Relaxed structures from a DFT study of As on Si's site in Si2ON2 (Cmc21)

They can include metastable forms and reference structures, such as a clean host or a free molecule. Learned potentials proposed many of the starting structures, and made any amorphous part.

A periodic cell (AsN32O16Si31, charge +1), relaxed in HSE06:
80
Lattice="8.8846 -5.5009 0 -8.8846 -5.5009 0 0 -5.5009 -9.712" pbc="T T T"
Si -1.572 -10.178 -9.71
Si 7.262 -10.17 -9.71
Si -2.853 -7.43 -9.71
O -4.454 -12.575 -9.479
O 4.458 -12.596 -9.47
O 0.001 -9.855 -9.469
O -0.032 -15.254 -9.424
N -2.526 -14.43 -8.954
N -6.967 -11.716 -8.956
N -1.951 -11.683 -8.952
N 1.952 -11.683 -8.96
N 6.954 -11.682 -8.958
N -2.49 -8.933 -8.952
N 2.495 -8.936 -8.96
N 2.536 -14.418 -8.949
Si -1.57 -11.834 -7.281
Si 1.569 -11.831 -7.286
Si -2.855 -9.085 -7.279
Si 2.87 -9.087 -7.285
Si 6.006 -9.075 -7.275
Si -1.585 -6.327 -7.276
Si -5.991 -9.081 -7.245
Si 1.555 -6.343 -7.249
O 0.003 -12.166 -7.05
O -4.431 -9.419 -7.038
O 4.436 -9.402 -7.033
O -0.01 -6.651 -7.036
N -2.497 -13.071 -6.523
N 2.507 -13.07 -6.533
N -6.945 -10.321 -6.54
N -1.933 -10.323 -6.523
N 1.94 -10.323 -6.533
N 6.933 -10.319 -6.528
N -2.502 -7.571 -6.528
N 2.499 -7.571 -6.534
Si -1.568 -10.171 -4.851
Si 1.567 -10.17 -4.863
Si -6.004 -7.42 -4.859
Si -2.868 -7.421 -4.853
Si 2.879 -7.415 -4.862
Si 6.019 -7.42 -4.852
Si -1.577 -4.67 -4.855
Si 1.563 -4.668 -4.856
O 0.004 -9.849 -4.598
O -4.44 -7.099 -4.606
O 4.445 -7.097 -4.607
O -0.003 -4.347 -4.619
N -1.941 -11.681 -4.095
N 1.945 -11.682 -4.108
N -6.388 -8.931 -4.11
N -2.493 -8.929 -4.099
N 2.503 -8.929 -4.112
N 6.389 -8.93 -4.096
N -1.946 -6.179 -4.1
N 1.944 -6.181 -4.109
Si 2.901 -9.053 -2.46
Si -7.327 -6.372 -2.459
Si -2.872 -9.074 -2.431
Si -1.575 -6.332 -2.429
Si 1.56 -6.331 -2.439
Si 7.303 -6.328 -2.426
Si -2.858 -3.582 -2.426
Si 2.874 -3.596 -2.441
O -0.003 -12.133 -2.159
O -4.442 -9.404 -2.184
O 4.448 -9.404 -2.174
O -0.003 -6.663 -2.188
N -1.948 -10.319 -1.668
N 1.949 -10.326 -1.712
N -6.395 -7.583 -1.682
N -2.501 -7.571 -1.67
N 2.49 -7.579 -1.673
N 6.395 -7.575 -1.669
N -1.944 -4.825 -1.669
N 1.947 -4.83 -1.677
Si -2.876 -7.413 0
Si 2.894 -7.381 -0.019
As -7.298 -4.667 -0.008
Si 1.565 -4.676 -0.007
Si 2.885 -1.958 -0.021

A periodic cell (AsN32O16Si31, net moment 1 μB), relaxed in HSE06:
80
Lattice="8.8846 -5.5009 0 -8.8846 -5.5009 0 0 -5.5009 -9.712" pbc="T T T"
Si -2.946 -12.872 -9.703
Si -1.552 -10.166 -9.703
Si -2.861 -7.422 -9.709
Si 7.213 -10.118 -9.602
O 4.438 -12.641 -9.537
O -4.513 -12.487 -9.51
O 0.029 -9.879 -9.475
O -0.214 -15.224 -8.968
N 2.522 -14.467 -8.987
N -7.054 -11.725 -9.005
N 1.955 -11.72 -8.995
N 2.52 -8.95 -8.997
N -2.684 -14.397 -8.944
N -1.974 -11.664 -8.946
N 6.863 -11.661 -8.923
N -2.459 -8.916 -8.943
Si 1.577 -11.864 -7.322
Si -1.567 -11.82 -7.282
Si -6 -9.124 -7.313
Si -2.854 -9.076 -7.276
Si 2.846 -9.086 -7.313
Si -1.615 -6.304 -7.265
Si 1.517 -6.341 -7.312
Si 5.959 -9.042 -7.249
O 0.003 -12.172 -7.074
O -4.425 -9.433 -7.066
O 4.401 -9.372 -6.963
O -0.046 -6.638 -7.016
N 2.514 -13.109 -6.578
N -6.93 -10.354 -6.561
N 1.933 -10.347 -6.581
N 2.46 -7.577 -6.574
N -2.495 -13.042 -6.51
N -1.916 -10.306 -6.513
N 6.886 -10.299 -6.514
N -2.512 -7.567 -6.512
Si 1.6 -10.205 -4.901
Si -5.999 -7.478 -4.908
Si 2.886 -7.439 -4.911
Si 1.58 -4.713 -4.889
Si -1.571 -4.649 -4.861
Si -1.536 -10.144 -4.843
Si -2.862 -7.411 -4.84
Si 6.037 -7.377 -4.836
O 0.043 -9.848 -4.611
O -4.443 -7.136 -4.611
O 4.45 -7.082 -4.64
O 0.014 -4.373 -4.647
N 1.933 -11.748 -4.193
N 2.569 -8.971 -4.177
N -1.939 -11.631 -4.059
N -6.358 -8.988 -4.141
N -2.436 -8.898 -4.069
N 6.459 -8.875 -4.091
N 1.936 -6.227 -4.136
N -1.972 -6.144 -4.089
Si 2.965 -9.099 -2.511
Si -7.246 -6.386 -2.515
Si 1.562 -6.38 -2.465
Si 2.901 -3.643 -2.466
Si -2.837 -9.059 -2.402
Si -1.582 -6.312 -2.423
Si 7.365 -6.268 -2.389
Si -2.778 -3.526 -2.425
O 0.061 -12.067 -2.184
O -4.406 -9.442 -2.213
O 4.535 -9.299 -2.213
O -0.013 -6.675 -2.211
N 2.211 -10.448 -1.813
N -6.399 -7.65 -1.721
N 2.461 -7.644 -1.713
N -2.527 -7.534 -1.655
N 1.973 -4.881 -1.705
N -1.906 -4.796 -1.666
N -1.877 -10.261 -1.605
N 6.476 -7.535 -1.647
As 1.398 -10.13 -0.111
Si 2.871 -7.458 -0.052
Si 2.831 -1.924 -0.051
Si 1.596 -4.705 -0.034

A periodic cell (AsN32O16Si31, charge -1), relaxed in HSE06:
80
Lattice="8.8846 -5.5009 0 -8.8846 -5.5009 0 0 -5.5009 -9.712" pbc="T T T"
Si -2.983 -12.863 -9.688
Si -1.552 -10.164 -9.689
Si -2.864 -7.42 -9.704
O 4.427 -12.676 -9.606
O -4.543 -12.461 -9.51
Si 7.214 -10.101 -9.518
O 0.035 -9.898 -9.479
N 2.491 -14.485 -8.999
N -7.111 -11.718 -9.046
N 1.967 -11.731 -9.011
N 2.521 -8.949 -9.019
N -1.993 -11.658 -8.935
N 6.787 -11.652 -8.886
N -2.45 -8.91 -8.928
N 6.144 -8.882 -8.93
O -0.306 -15.295 -8.721
Si -6.013 -9.138 -7.352
Si 1.485 -6.325 -7.362
Si 1.588 -11.874 -7.339
Si -1.565 -11.817 -7.276
Si -2.859 -9.073 -7.263
Si 2.829 -9.071 -7.334
Si -1.63 -6.286 -7.252
Si 5.942 -9.025 -7.231
O 0.007 -12.158 -7.089
O -4.43 -9.435 -7.078
O -0.068 -6.636 -6.991
O 4.381 -9.332 -6.944
N 2.518 -13.123 -6.594
N -6.923 -10.366 -6.573
N 1.938 -10.351 -6.606
N 2.43 -7.568 -6.598
N -2.481 -13.033 -6.491
N -1.921 -10.305 -6.498
N 6.822 -10.304 -6.476
N -2.512 -7.569 -6.492
Si 1.623 -10.221 -4.919
Si -6.005 -7.505 -4.926
Si 2.886 -7.45 -4.938
Si 1.586 -4.74 -4.908
Si -1.575 -4.647 -4.851
Si -1.52 -10.134 -4.83
Si -2.863 -7.416 -4.823
Si 6.051 -7.355 -4.817
O 4.455 -7.077 -4.666
O 0.018 -4.407 -4.663
O 0.063 -9.845 -4.63
O -4.449 -7.169 -4.607
N 1.923 -11.777 -4.237
N -6.352 -9.017 -4.157
N 2.599 -8.985 -4.209
N 6.511 -8.843 -4.077
N 1.935 -6.25 -4.143
N -1.998 -6.133 -4.071
N -1.934 -11.607 -4.026
N -2.408 -8.889 -4.04
Si 3.004 -9.139 -2.532
Si -7.163 -6.363 -2.533
Si 1.559 -6.412 -2.474
Si 2.904 -3.667 -2.478
Si -2.825 -9.063 -2.372
Si -1.597 -6.309 -2.409
Si 7.421 -6.229 -2.356
Si -2.721 -3.485 -2.414
O 0.122 -11.985 -2.209
O -4.397 -9.467 -2.227
O 4.589 -9.146 -2.243
O -0.027 -6.673 -2.223
N 2.426 -10.529 -1.85
N -6.408 -7.691 -1.736
N 2.429 -7.688 -1.73
N 1.979 -4.91 -1.718
N -1.906 -4.791 -1.651
N -2.546 -7.524 -1.638
N 6.575 -7.522 -1.613
N -1.86 -10.241 -1.547
As 1.249 -10.071 -0.202
Si 2.851 -7.504 -0.07
Si 2.793 -1.894 -0.068
Si 1.609 -4.716 -0.046

A periodic cell (AsN32O16Si31, charge -2, net moment 1 μB), relaxed in HSE06:
80
Lattice="8.8846 -5.5009 0 -8.8846 -5.5009 0 0 -5.5009 -9.712" pbc="T T T"
Si -2.9 -12.958 -9.7
Si -1.619 -10.185 -9.701
O 4.441 -12.465 -9.624
Si 7.461 -10.26 -9.559
O -4.481 -12.601 -9.486
O -0.033 -9.872 -9.498
N -2.49 -14.45 -8.969
N 6.9 -11.783 -8.974
N -7.069 -11.673 -9.027
N -1.975 -11.699 -8.951
N 1.942 -11.675 -8.987
N -2.568 -8.962 -8.964
N -6.156 -8.906 -8.952
N 2.447 -8.901 -9
O 8.457 -10.257 -8.164
Si -1.387 -6.145 -7.357
Si -1.564 -11.825 -7.285
Si 1.594 -11.827 -7.311
Si -5.93 -9.06 -7.316
Si 6.016 -9.08 -7.285
Si -2.819 -9.013 -7.254
Si 2.851 -9.03 -7.335
Si 1.536 -6.269 -7.325
O 0.016 -12.139 -7.069
O 4.419 -9.333 -7.121
O -4.374 -9.349 -6.899
O 0.058 -6.759 -6.837
N 1.954 -10.297 -6.573
N 2.53 -7.516 -6.588
N -2.473 -13.067 -6.518
N 2.517 -13.056 -6.547
N -6.862 -10.306 -6.544
N -1.909 -10.309 -6.533
N -2.381 -7.523 -6.546
N 6.729 -10.366 -6.418
Si -1.546 -10.163 -4.857
Si 1.608 -10.172 -4.894
Si -5.968 -7.437 -4.897
Si -2.806 -7.412 -4.901
Si 2.879 -7.402 -4.911
Si 1.58 -4.668 -4.9
Si 6.031 -7.407 -4.85
Si -1.602 -4.677 -4.845
O -0.005 -4.363 -4.685
O 0.036 -9.882 -4.622
O -4.397 -7.136 -4.641
O 4.452 -7.089 -4.634
N 1.99 -11.694 -4.175
N 2.521 -8.914 -4.155
N -1.96 -11.655 -4.086
N -6.386 -8.932 -4.12
N -2.432 -8.912 -4.085
N 6.418 -8.903 -4.079
N -1.949 -6.171 -4.063
N 1.953 -6.175 -4.12
Si 2.863 -9.083 -2.462
Si -7.298 -6.355 -2.515
Si 2.894 -3.586 -2.452
Si -2.819 -9.102 -2.407
Si -1.588 -6.333 -2.409
Si 1.573 -6.333 -2.448
Si 7.332 -6.315 -2.409
Si -2.864 -3.567 -2.428
O 0.018 -12.222 -2.304
O -4.415 -9.415 -2.223
O 4.444 -9.369 -2.223
O -0.005 -6.627 -2.185
N 1.954 -10.362 -1.819
N -6.376 -7.576 -1.719
N -2.499 -7.577 -1.656
N 2.456 -7.592 -1.69
N 6.418 -7.582 -1.678
N -1.98 -4.83 -1.66
N 1.951 -4.819 -1.696
N -1.888 -10.319 -1.623
As 1.078 -10.107 -0.153
Si 2.893 -7.437 -0.011
Si 1.551 -4.67 -0.024
Si -2.908 -1.941 -0.018
Si 2.814 -1.872 -0.037

A periodic cell (AsN32O16Si31, charge -3), relaxed in HSE06:
80
Lattice="8.8846 -5.5009 0 -8.8846 -5.5009 0 0 -5.5009 -9.712" pbc="T T T"
Si -2.907 -12.999 -9.71
Si 3.015 -12.885 -9.707
Si -1.654 -10.199 -9.699
Si 7.533 -10.296 -9.599
O -4.491 -12.634 -9.5
O -0.059 -9.906 -9.492
N -2.477 -14.491 -8.99
N -7.103 -11.657 -9.023
N -1.991 -11.725 -8.958
N 1.977 -11.664 -8.974
N -2.604 -8.969 -8.963
N 2.413 -8.884 -8.994
N -1.896 -6.329 -8.992
N -5.727 -8.794 -8.901
O 8.442 -10.264 -8.074
Si -1.354 -6.142 -7.361
Si -1.551 -11.852 -7.299
Si 1.617 -11.824 -7.305
Si 6.019 -9.116 -7.311
Si -5.824 -9.026 -7.301
Si 2.839 -9.01 -7.335
Si 1.536 -6.228 -7.327
O 4.412 -9.32 -7.151
Si -2.813 -9.027 -7.241
O 0.033 -12.155 -7.093
O 0.079 -6.752 -6.783
O -4.321 -9.379 -6.719
N -6.834 -10.268 -6.555
N -1.877 -10.331 -6.554
N 1.948 -10.28 -6.562
N 2.535 -7.493 -6.589
N -2.458 -13.103 -6.535
N 2.534 -13.037 -6.522
N -2.361 -7.537 -6.549
N 6.674 -10.41 -6.412
Si -1.557 -10.188 -4.869
Si 1.599 -10.156 -4.882
Si -5.976 -7.416 -4.875
Si -2.811 -7.433 -4.91
Si 2.87 -7.388 -4.909
Si 6.027 -7.445 -4.873
Si -1.618 -4.706 -4.856
Si 1.579 -4.647 -4.918
O -0.019 -4.375 -4.718
O 0.02 -9.892 -4.619
O -4.396 -7.135 -4.621
O 4.454 -7.11 -4.649
N 1.991 -11.668 -4.153
N -1.964 -11.692 -4.123
N -6.426 -8.903 -4.105
N -2.455 -8.941 -4.1
N 2.489 -8.886 -4.141
N 6.395 -8.94 -4.088
N -1.941 -6.202 -4.064
N 1.964 -6.147 -4.113
Si -7.344 -6.319 -2.496
Si -2.85 -9.139 -2.422
Si 2.818 -9.073 -2.434
Si -1.587 -6.363 -2.409
Si 1.586 -6.324 -2.436
Si 7.294 -6.349 -2.437
Si -2.897 -3.608 -2.436
Si 2.853 -3.554 -2.441
O -0.017 -12.245 -2.335
O -4.458 -9.379 -2.237
O 4.406 -9.412 -2.243
O 0.003 -6.633 -2.188
N 1.829 -10.307 -1.823
N -1.977 -10.382 -1.659
N -2.494 -7.615 -1.667
N 2.486 -7.564 -1.672
N 6.422 -7.638 -1.695
N -6.409 -7.541 -1.71
N -2.007 -4.866 -1.66
N 1.922 -4.798 -1.686
As 0.966 -10.023 -0.11
O 4.519 -6.741 -0.053
Si 1.537 -4.671 -0.009
Si -2.897 -1.924 -0.034
Si 2.779 -1.845 -0.026

A periodic cell (AsN32O16Si31, charge -4, net moment 1 μB), relaxed in HSE06:
80
Lattice="8.8846 -5.5009 0 -8.8846 -5.5009 0 0 -5.5009 -9.712" pbc="T T T"
Si 3.037 -12.902 -9.698
Si -1.594 -10.244 -9.694
Si 1.607 -10.165 -9.701
Si 2.785 -7.329 -9.693
O -4.49 -12.483 -9.57
O 4.574 -12.329 -9.643
Si 7.386 -10.193 -9.627
O -0.005 -9.924 -9.471
N 6.12 -9.024 -9.132
N -1.941 -11.779 -8.972
N 2.038 -11.662 -8.972
N -2.545 -9.005 -8.962
N 2.545 -8.935 -8.994
N -1.823 -6.312 -9.004
N 1.81 -6.254 -8.963
N -5.861 -8.839 -8.931
O 7.91 -9.885 -7.926
Si 6.225 -9.224 -7.383
Si 1.579 -6.262 -7.352
Si -1.492 -11.907 -7.312
Si 1.691 -11.81 -7.303
Si -5.86 -9.057 -7.322
Si -2.802 -9.096 -7.251
Si 2.963 -9.01 -7.32
Si -1.458 -6.148 -7.315
O 0.104 -12.107 -7.106
O 4.531 -9.21 -7.094
O -4.331 -9.412 -6.795
O 0.048 -6.565 -6.834
N -1.889 -10.403 -6.558
N -6.847 -10.273 -6.551
N -2.295 -13.205 -6.538
N 2.563 -13.046 -6.512
N 2.055 -10.292 -6.541
N -2.335 -7.618 -6.549
N 2.495 -7.536 -6.541
N -2.41 -5.078 -6.287
Si -1.539 -10.24 -4.88
Si 1.642 -10.147 -4.874
Si -2.802 -7.473 -4.91
Si 6.071 -7.516 -4.913
Si -5.983 -7.408 -4.853
Si 2.901 -7.385 -4.904
Si 1.559 -4.649 -4.925
Si -1.656 -4.779 -4.83
O 0.041 -9.905 -4.677
O 4.502 -7.12 -4.714
O -0.053 -4.41 -4.739
O -4.388 -7.183 -4.611
N -1.926 -11.755 -4.141
N 2.022 -11.638 -4.09
N -2.453 -8.996 -4.12
N 6.384 -8.99 -4.06
N -6.483 -8.882 -4.098
N 2.517 -8.871 -4.122
N 2.004 -6.129 -4.109
N -1.904 -6.279 -4.04
Si -2.872 -9.155 -2.443
Si 2.821 -9.047 -2.42
Si -1.541 -6.405 -2.396
Si 7.271 -6.383 -2.445
Si -7.366 -6.251 -2.416
Si 1.638 -6.293 -2.432
Si -2.906 -3.657 -2.411
Si 2.824 -3.502 -2.436
O -0.032 -12.216 -2.281
O -4.484 -9.341 -2.288
O 4.393 -9.483 -2.207
O 0.058 -6.623 -2.192
N 1.675 -10.163 -1.828
N -2.066 -10.44 -1.687
N 6.42 -7.679 -1.685
N -2.48 -7.637 -1.695
N -6.419 -7.5 -1.688
N 2.611 -7.497 -1.699
N -1.976 -4.901 -1.652
N 1.933 -4.769 -1.679
As 0.639 -9.418 -0.356
Si -2.963 -7.483 -0.041
Si -2.823 -1.95 -0.011

A periodic cell (AsN32O16Si31, charge -5), relaxed in HSE06:
80
Lattice="8.8846 -5.5009 0 -8.8846 -5.5009 0 0 -5.5009 -9.712" pbc="T T T"
Si 3.056 -12.917 -9.707
O 4.573 -12.277 -9.697
Si -1.588 -10.23 -9.693
Si 1.623 -10.196 -9.701
Si 7.393 -10.115 -9.663
Si 2.825 -7.381 -9.703
O -4.473 -12.462 -9.607
O 0.01 -9.931 -9.474
N 6.038 -9.03 -9.132
N -1.947 -11.764 -8.972
N 2.037 -11.693 -8.969
N -2.521 -8.973 -8.962
N 2.593 -8.993 -8.999
N -1.844 -6.255 -9.007
N -5.698 -8.83 -8.922
N 1.857 -6.361 -8.942
O 7.839 -9.817 -7.894
Si 6.194 -9.211 -7.386
Si 1.583 -6.274 -7.362
Si -1.496 -11.902 -7.316
Si 1.686 -11.835 -7.304
Si -5.823 -9.071 -7.328
Si -2.79 -9.077 -7.253
Si 2.946 -9.026 -7.309
Si -1.468 -6.088 -7.333
O 0.097 -12.121 -7.099
O 4.51 -9.195 -7.041
O -4.304 -9.422 -6.756
O 0.036 -6.508 -6.85
N -1.868 -10.387 -6.568
N -6.815 -10.291 -6.558
N -2.332 -7.597 -6.557
N -2.323 -13.183 -6.541
N 2.556 -13.07 -6.513
N 2.048 -10.318 -6.536
N 2.451 -7.568 -6.519
N -2.445 -5.069 -6.274
Si -1.534 -10.233 -4.886
Si 1.646 -10.167 -4.862
Si -2.805 -7.457 -4.923
Si 6.061 -7.506 -4.913
Si -5.992 -7.424 -4.854
Si 2.888 -7.409 -4.896
Si 1.559 -4.668 -4.94
Si -1.665 -4.77 -4.834
O -0.055 -4.414 -4.763
O 0.045 -9.909 -4.675
O 4.489 -7.121 -4.71
O -4.396 -7.189 -4.62
N -1.931 -11.747 -4.149
N 2.017 -11.661 -4.087
N -2.444 -8.981 -4.137
N 6.391 -8.976 -4.054
N -6.488 -8.903 -4.107
N 2.522 -8.892 -4.112
N 1.994 -6.144 -4.113
N -1.916 -6.266 -4.037
Si -2.871 -9.146 -2.46
Si 2.797 -9.071 -2.396
Si -1.546 -6.399 -2.395
Si 7.278 -6.374 -2.447
Si 1.635 -6.31 -2.434
Si -7.36 -6.244 -2.391
Si -2.911 -3.645 -2.405
Si 2.821 -3.52 -2.447
O -0.029 -12.228 -2.295
O -4.484 -9.349 -2.321
O 4.391 -9.476 -2.21
O 0.051 -6.602 -2.213
N 1.667 -10.172 -1.816
N -2.079 -10.434 -1.716
N 6.428 -7.67 -1.685
N -2.498 -7.626 -1.71
N -6.419 -7.529 -1.694
N 2.613 -7.503 -1.706
N 1.943 -4.789 -1.68
N -1.975 -4.89 -1.649
As 0.62 -9.421 -0.164
Si -2.954 -7.488 -0.046
Si -2.823 -1.908 -0.013

A periodic cell (AsN32O16Si31, charge +1), relaxed in DD-RSH-CAM:
80
Lattice="8.8846 -5.5009 0 -8.8846 -5.5009 0 0 -5.5009 -9.712" pbc="T T T"
Si -2.868 -12.925 -9.709
Si -1.577 -10.189 -9.707
Si 7.254 -10.182 -9.709
Si -2.849 -7.441 -9.708
O -0.028 -15.343 -9.47
O 4.456 -12.67 -9.508
O -4.451 -12.649 -9.513
O 0 -9.927 -9.505
N -2.486 -14.423 -8.94
N 2.494 -14.41 -8.933
N -6.921 -11.708 -8.936
N -1.986 -11.676 -8.937
N 1.989 -11.675 -8.944
N 6.913 -11.676 -8.942
N -2.453 -8.927 -8.938
N 2.457 -8.929 -8.943
Si -1.574 -11.822 -7.277
Si 1.574 -11.82 -7.282
Si -2.851 -9.073 -7.276
Si 2.866 -9.076 -7.28
Si 6.012 -9.065 -7.271
Si -1.59 -6.317 -7.272
Si -5.997 -9.069 -7.239
Si 1.56 -6.33 -7.242
O 0.003 -12.094 -7.086
O -4.432 -9.344 -7.078
O 4.437 -9.329 -7.071
O -0.009 -6.578 -7.075
N -2.459 -13.077 -6.511
N 2.467 -13.076 -6.516
N -6.908 -10.327 -6.521
N -1.971 -10.329 -6.51
N 1.978 -10.33 -6.517
N 6.895 -10.326 -6.514
N -2.464 -7.578 -6.512
N 2.46 -7.58 -6.518
Si 1.571 -10.181 -4.859
Si -6.01 -7.432 -4.853
Si 2.874 -7.426 -4.858
Si 6.023 -7.431 -4.85
Si -1.582 -4.682 -4.852
Si -1.574 -10.182 -4.849
Si -2.863 -7.431 -4.849
Si 1.566 -4.68 -4.85
O -0.004 -4.419 -4.656
O 0.003 -9.921 -4.637
O -4.441 -7.171 -4.645
O 4.445 -7.168 -4.647
N -1.98 -11.674 -4.082
N 1.984 -11.674 -4.09
N -6.428 -8.924 -4.093
N -2.457 -8.923 -4.086
N 2.464 -8.923 -4.096
N 6.426 -8.923 -4.083
N -1.985 -6.172 -4.085
N 1.981 -6.174 -4.093
Si 2.897 -9.039 -2.456
Si -7.323 -6.36 -2.453
Si -2.867 -9.063 -2.429
Si -1.58 -6.321 -2.425
Si 1.564 -6.318 -2.434
Si 7.298 -6.318 -2.424
Si -2.852 -3.571 -2.424
Si 2.87 -3.585 -2.437
O -0.004 -12.062 -2.198
O -4.442 -9.332 -2.221
O 4.449 -9.332 -2.212
O -0.004 -6.59 -2.223
N -1.988 -10.326 -1.656
N 1.994 -10.333 -1.694
N -6.432 -7.589 -1.666
N -2.462 -7.578 -1.655
N 2.453 -7.583 -1.659
N 6.431 -7.581 -1.656
N -1.982 -4.831 -1.655
N 1.985 -4.835 -1.662
Si 2.889 -7.391 -0.016
As -7.289 -4.681 -0.003
Si 1.569 -4.686 -0.003
Si 2.882 -1.971 -0.018

A periodic cell (AsN32O16Si31, net moment 1 μB), relaxed in DD-RSH-CAM:
80
Lattice="8.8846 -5.5009 0 -8.8846 -5.5009 0 0 -5.5009 -9.712" pbc="T T T"
Si -2.934 -12.889 -9.702
Si -1.56 -10.18 -9.701
Si -2.859 -7.439 -9.707
O 4.439 -12.716 -9.574
Si 7.206 -10.142 -9.601
O -4.505 -12.562 -9.54
O 0.023 -9.947 -9.513
O -0.209 -15.319 -8.993
N 2.484 -14.454 -8.964
N -7.008 -11.695 -8.997
N 1.995 -11.708 -8.98
N 2.476 -8.937 -8.981
N -2.639 -14.395 -8.93
N -2.005 -11.661 -8.933
N 6.814 -11.664 -8.906
N -2.43 -8.916 -8.931
Si -1.571 -11.813 -7.28
Si 1.582 -11.849 -7.319
Si -6.003 -9.105 -7.301
Si -2.849 -9.069 -7.273
Si 2.84 -9.07 -7.308
Si -1.617 -6.3 -7.264
Si 1.52 -6.322 -7.311
Si 5.967 -9.036 -7.247
O 0.005 -12.1 -7.111
O -4.426 -9.361 -7.098
O -0.044 -6.579 -7.054
O 4.401 -9.3 -7.004
N 2.477 -13.108 -6.557
N 1.97 -10.348 -6.566
N 2.425 -7.575 -6.562
N -2.457 -13.053 -6.499
N -6.896 -10.354 -6.546
N -1.957 -10.318 -6.499
N 6.854 -10.31 -6.502
N -2.472 -7.577 -6.497
Si 1.603 -10.209 -4.897
Si -6.005 -7.48 -4.899
Si 2.882 -7.444 -4.909
Si -1.575 -4.666 -4.859
Si 1.582 -4.718 -4.883
Si -1.544 -10.162 -4.839
Si -2.857 -7.428 -4.837
Si 6.042 -7.394 -4.836
O 0.037 -9.916 -4.652
O 4.454 -7.15 -4.68
O 0.01 -4.444 -4.683
O -4.44 -7.207 -4.65
N 1.974 -11.73 -4.172
N 2.527 -8.956 -4.159
N -6.4 -8.973 -4.123
N -2.409 -8.901 -4.058
N 6.492 -8.877 -4.082
N 1.977 -6.214 -4.119
N -2.005 -6.145 -4.078
N -1.969 -11.636 -4.049
Si 2.96 -9.088 -2.506
Si -7.239 -6.363 -2.505
Si 1.57 -6.366 -2.459
Si 2.89 -3.625 -2.459
Si -2.838 -9.055 -2.401
Si -1.584 -6.307 -2.422
Si 7.362 -6.266 -2.389
Si -2.776 -3.522 -2.426
O 4.533 -9.224 -2.262
O 0.064 -11.993 -2.22
O -4.414 -9.367 -2.242
O -0.009 -6.602 -2.247
N 2.263 -10.452 -1.789
N -6.438 -7.647 -1.705
N 2.435 -7.645 -1.699
N 2.005 -4.882 -1.689
N -1.948 -4.808 -1.653
N -1.928 -10.281 -1.594
N -2.488 -7.547 -1.643
N 6.514 -7.549 -1.633
As 1.403 -10.125 -0.105
Si 2.867 -7.464 -0.047
Si 1.596 -4.71 -0.029
Si 2.828 -1.931 -0.047

A periodic cell (AsN32O16Si31, charge -1), relaxed in DD-RSH-CAM:
80
Lattice="8.8846 -5.5009 0 -8.8846 -5.5009 0 0 -5.5009 -9.712" pbc="T T T"
Si -2.972 -12.877 -9.689
Si -1.56 -10.179 -9.69
Si -2.863 -7.439 -9.702
O 4.432 -12.748 -9.632
O -4.537 -12.533 -9.542
Si 7.197 -10.13 -9.521
O 0.028 -9.964 -9.517
N 2.458 -14.465 -8.97
N -7.068 -11.689 -9.027
N 2.005 -11.719 -8.997
N 2.477 -8.935 -8.999
N -2.699 -14.38 -8.917
N -2.022 -11.655 -8.923
N 6.744 -11.661 -8.872
N -2.422 -8.913 -8.918
O -0.311 -15.371 -8.759
Si 1.492 -6.312 -7.351
Si 1.592 -11.858 -7.336
Si -1.569 -11.809 -7.275
Si -6.016 -9.121 -7.334
Si -2.855 -9.067 -7.262
Si 2.826 -9.058 -7.325
Si -1.63 -6.287 -7.253
Si 5.95 -9.022 -7.23
O 0.008 -12.091 -7.127
O -4.43 -9.365 -7.105
O 4.384 -9.269 -6.982
O -0.065 -6.591 -7.024
N 2.48 -13.121 -6.575
N -6.897 -10.365 -6.554
N 1.973 -10.353 -6.591
N 2.404 -7.569 -6.58
N -2.443 -13.046 -6.483
N -1.959 -10.316 -6.484
N 6.809 -10.311 -6.473
N -2.474 -7.58 -6.479
Si 1.623 -10.22 -4.915
Si -6.01 -7.504 -4.918
Si 2.887 -7.454 -4.931
Si -1.578 -4.664 -4.851
Si 1.587 -4.74 -4.896
Si -1.529 -10.154 -4.826
Si -2.857 -7.432 -4.822
Si 6.057 -7.377 -4.82
O 0.054 -9.91 -4.67
O 4.463 -7.14 -4.703
O 0.011 -4.472 -4.694
O -4.442 -7.237 -4.646
N 1.964 -11.757 -4.219
N 2.56 -8.971 -4.189
N -6.393 -8.998 -4.136
N 6.537 -8.853 -4.071
N 1.978 -6.235 -4.128
N -2.023 -6.137 -4.062
N -1.959 -11.619 -4.019
N -2.384 -8.894 -4.033
Si 3.001 -9.126 -2.524
Si 1.571 -6.394 -2.468
Si -7.161 -6.336 -2.523
Si 2.892 -3.642 -2.466
Si -2.826 -9.061 -2.373
Si -1.595 -6.305 -2.41
Si 7.417 -6.234 -2.357
Si -2.728 -3.486 -2.416
O -4.405 -9.386 -2.251
O 4.583 -9.084 -2.295
O -0.018 -6.6 -2.258
O 0.12 -11.925 -2.245
N -6.424 -5.022 -1.845
N -6.448 -7.679 -1.721
N 2.413 -7.681 -1.718
N 2.009 -4.905 -1.7
N -2.503 -7.539 -1.626
N 6.599 -7.538 -1.602
N -1.95 -4.803 -1.642
N -1.909 -10.267 -1.542
As 1.258 -10.065 -0.182
Si 2.852 -7.506 -0.065
Si 2.788 -1.897 -0.062
Si 1.608 -4.719 -0.039
